Crystal record: IrCo10Ni3 (P3m1)

The starting structure is that of Co (P6_3/mmc), with 1/14 of the Co replaced by Ir and 3/14 of the Co replaced by Ni in one ordered arrangement.

Method
Structure relaxed by PBEsol in our DFT code. Also run on that structure: r2SCAN (Quantum ESPRESSO) and LDA (VASP). Relaxed separately: the machine-learned potential SevenNet-0.

Computing times, on virtual CPUs of a shared AMD EPYC server
Method | k-points | One run
PBEsol (our DFT code) | 16×16×1 | 2.3 min on 1 CPU
LDA (VASP) | 16×16×1 | not given
r2SCAN (Quantum ESPRESSO) | 16×16×1 | not given
SevenNet-0 | n/a | under 1 s on 1 CPU
PBEsol+DMFT (w2dynamics) | 16×16×1 | not given
One run is the wall time to compute the 14-atom cell from scratch, at fixed geometry with those k-points, plus any analysis of its bands, orbitals and charges, which differs between methods. DMFT's k-points and times are for primitive cells, which can have fewer atoms, and one run covers its bands and all the iterations of its loop.

The density of states is a broadened average over interpolated bands, and can be 20% or more from the value at the Fermi level itself. The spins were started parallel, and another order may lie lower.

Structure
The crystal is trigonal (P3m1). Its primitive cell in extended XYZ format, in Å:
14
Lattice="2.503 0 0 -1.2515 2.1677 0 0 0 27.8859" pbc="T T T"
Co 0 1.445 0.976
Co 1.252 0.723 2.92
Co 1.252 0.723 6.879
Co 0 1.445 8.831
Co 1.252 0.723 10.79
Co 0 1.445 17.061
Co 0 1.445 21.014
Co 1.252 0.723 22.96
Co 0 1.445 24.935
Co 1.252 0.723 26.886
Ni 0 1.445 4.9
Ni 1.252 0.723 15.099
Ni 1.252 0.723 19.035
Ir 0 1.445 12.915

Properties
Formation energy (eV/atom): PBEsol gives 0.043, SevenNet-0 gives 0.039
Bulk modulus (GPa): PBEsol gives 246, SevenNet-0 gives 166
Density of states within 0.4 eV of E_F (states/eV per atom): PBEsol gives 1.07, r2SCAN gives 0.82, LDA gives 1.23
Shear modulus (GPa): PBEsol gives 117, SevenNet-0 gives 69

MS1 in the program VASP has no result, as it failed a test of convergence.

Stability
At 0 K, PBEsol finds no imaginary vibration at the zone centre. In PBEsol it is unstable against its elements.